Relaxed structures: MoPtNi2

Films of MoPtNi2 with (100) faces were cut to different thicknesses. Each has the bulk's composition, and bare surfaces. The in-plane lattice was held at the bulk's, and all atoms relaxed.

MoPtNi2 (I-4m2), relaxed in PBEsol:
{"group": "I-4m2", "cell": {"a": 3.633, "c": 7.676}, "sites": [["Mo", "2a", 0, 0, 0], ["Ni", "2b", 0, 0, 0.5], ["Ni", "2d", 0, 0.5, 0.75], ["Pt", "2c", 0, 0.5, 0.25]]}

MoPtNi2 (I-4m2), relaxed in r2SCAN+rVV10:
{"group": "I-4m2", "cell": {"a": 3.632, "c": 7.707}, "sites": [["Mo", "2a", 0, 0, 0], ["Ni", "2b", 0, 0, 0.5], ["Ni", "2d", 0, 0.5, 0.75], ["Pt", "2c", 0, 0.5, 0.25]]}

The (100) surface of MoPtNi2 (I-4m2), 3.6 Å film, relaxed in r2SCAN:
8
Lattice="7.728 0 0 0 3.6438 0 0 0 14.8167" pbc="T T F"
Pt 5.666 0 6.316
Ni 0.106 1.822 6.492
Ni 2.059 0 6.792
Mo 3.761 1.822 6.799
Mo 7.625 0 8.018
Ni 5.923 1.822 8.025
Ni 3.97 0 8.324
Pt 1.802 1.822 8.501

The (100) surface of MoPtNi2 (I-4m2), 3.6 Å film, relaxed in PBEsol:
8
Lattice="7.6762 0 0 0 3.6333 0 0 0 14.8167" pbc="T T F"
Pt 5.648 0 6.365
Ni 0.08 1.817 6.509
Ni 2.027 0 6.732
Mo 3.76 1.817 6.769
Mo 7.598 0 8.047
Ni 5.865 1.817 8.084
Ni 3.918 0 8.308
Pt 1.81 1.817 8.452

The (100) surface of MoPtNi2 (I-4m2), 3.6 Å film, relaxed in r2SCAN+rVV10:
8
Lattice="7.7063 0 0 0 3.6322 0 0 0 14.8167" pbc="T T F"
Pt 5.659 0 6.323
Ni 0.102 1.816 6.5
Ni 2.046 0 6.779
Mo 3.753 1.816 6.783
Mo 7.606 0 8.034
Ni 5.899 1.816 8.038
Ni 3.955 0 8.317
Pt 1.806 1.816 8.494

The (100) surface of MoPtNi2 (I-4m2), 5.4 Å film, relaxed in r2SCAN:
12
Lattice="7.728 0 0 0 3.6438 0 0 0 16.6333" pbc="T T F"
Pt 5.752 0 6.532
Mo 3.839 1.822 6.536
Ni 2.094 0 6.551
Ni 7.705 1.822 6.604
Ni 3.874 0 8.317
Mo 7.72 0 8.317
Pt 1.936 1.822 8.317
Ni 5.652 1.822 8.317
Ni 7.705 1.822 10.03
Ni 2.094 0 10.082
Pt 5.752 0 10.102
Mo 3.839 1.822 10.097

The (100) surface of MoPtNi2 (I-4m2), 5.4 Å film, relaxed in PBEsol:
12
Lattice="7.6762 0 0 0 3.6333 0 0 0 16.6333" pbc="T T F"
Pt 5.712 0 6.536
Mo 3.817 1.817 6.539
Ni 2.059 0 6.562
Ni 7.66 1.817 6.6
Ni 3.848 0 8.317
Mo 7.669 0 8.317
Pt 1.928 1.817 8.317
Ni 5.629 1.817 8.317
Ni 7.66 1.817 10.033
Ni 2.059 0 10.071
Pt 5.712 0 10.097
Mo 3.817 1.817 10.094

The (100) surface of MoPtNi2 (I-4m2), 5.4 Å film, relaxed in r2SCAN+rVV10:
12
Lattice="7.7063 0 0 0 3.6322 0 0 0 16.6333" pbc="T T F"
Pt 5.737 0 6.534
Mo 3.827 1.816 6.532
Ni 2.081 0 6.553
Ni 7.688 1.816 6.601
Ni 3.864 0 8.317
Mo 7.698 0 8.317
Pt 1.934 1.816 8.317
Ni 5.636 1.816 8.317
Ni 7.688 1.816 10.032
Ni 2.081 0 10.08
Pt 5.737 0 10.099
Mo 3.827 1.816 10.101

The (100) surface of MoPtNi2 (I-4m2), 7.3 Å film, relaxed in r2SCAN:
16
Lattice="7.728 0 0 0 3.6438 0 0 0 18.45" pbc="T T F"
Pt 5.712 0 6.51
Ni 0.014 1.822 6.538
Ni 2.108 0 6.566
Mo 3.824 1.822 6.596
Mo 0.002 0 8.138
Ni 3.861 0 8.346
Pt 1.948 1.822 8.348
Ni 5.716 1.822 8.288
Pt 5.812 0 10.101
Ni 7.725 1.822 10.104
Ni 1.852 0 10.162
Mo 3.866 1.822 10.312
Ni 3.878 0 11.912
Mo 7.688 0 11.854
Pt 1.848 1.822 11.94
Ni 5.972 1.822 11.884

The (100) surface of MoPtNi2 (I-4m2), 7.3 Å film, relaxed in PBEsol:
16
Lattice="7.6762 0 0 0 3.6333 0 0 0 18.45" pbc="T T F"
Pt 5.676 0 6.518
Ni 0.015 1.817 6.544
Ni 2.074 0 6.578
Mo 3.805 1.817 6.598
Mo 0.001 0 8.155
Ni 3.837 0 8.342
Pt 1.936 1.817 8.35
Ni 5.684 1.817 8.292
Pt 5.774 0 10.1
Ni 7.675 1.817 10.108
Ni 1.846 0 10.158
Mo 3.839 1.817 10.295
Ni 3.853 0 11.906
Mo 7.643 0 11.852
Pt 1.838 1.817 11.932
Ni 5.912 1.817 11.872

The (100) surface of MoPtNi2 (I-4m2), 7.3 Å film, relaxed in r2SCAN+rVV10:
16
Lattice="7.7063 0 0 0 3.6322 0 0 0 18.45" pbc="T T F"
Pt 5.699 0 6.514
Ni 0.017 1.816 6.539
Ni 2.095 0 6.571
Mo 3.811 1.816 6.594
Mo 0.001 0 8.145
Ni 3.851 0 8.347
Ni 5.701 1.816 8.29
Pt 1.943 1.816 8.353
Pt 5.797 0 10.097
Ni 7.704 1.816 10.103
Ni 1.848 0 10.16
Mo 3.854 1.816 10.305
Ni 3.87 0 11.911
Mo 7.665 0 11.856
Pt 1.846 1.816 11.936
Ni 5.948 1.816 11.879
